V2CrO6 (I-42m)

V2CrO6 was modelled from La2MoO6 (I-42m) by replacing Mo by Cr, then replacing La by V.

How was it computed?
VASP relaxed the cell in PBE, with PBE PAW potentials (O, V_sv, Cr_pv), a 520 eV cutoff, Gaussian smearing of 0.1 eV. A copy was also relaxed with the machine-learned potential MACE-MPA-0.

Computing times, on virtual CPUs of a shared server
Method | k-points | One run
PBE (VASP) | 9×9×9 | 2.5 min on 6 CPUs
MACE-MPA-0 | n/a | under 1 s on 1 CPU
One run is the wall time to compute the 9-atom cell from scratch, at fixed geometry with those k-points, plus any analysis of its bands, orbitals and charges, which differs between methods.

A machine-learned potential finds that this structure, once disturbed, distorts and gains at least 375 meV per atom. The density of states is a broadened average over interpolated bands, and can be 20% or more from the value at the Fermi level itself. PBE often misses the gap of magnetic compounds like this one. The spins were started parallel, and another order may lie lower.

Where are the atoms?
Tetragonal, I-42m (No. 121), with a = 3.686 Å, c = 13.622 Å
O 8i (0.243, 0.243, 0.4205), 4d (0, 1/2, 1/4)
Cr 2a (0, 0, 0)
V 4e (0, 0, 0.3207)

What does the calculation predict?
Property | PBE | MACE-MPA-0
Formation energy (eV/atom) | −1.915 | n/a
Spin moment per atom (μB) | 0.44 | n/a
Volume per atom (Å³) | 10.28 | 10.72
Bulk modulus (GPa) | n/a | 144
Density of states at E_F (states/eV per atom) | 0.50 | n/a

It has no band gap in PBE, and the states at the Fermi level are mainly V d.

What is known of its stability?
At 0 K, MACE-MPA-0 finds it unstable, with imaginary vibration in a supercell of 36 atoms (down to 43i cm⁻¹).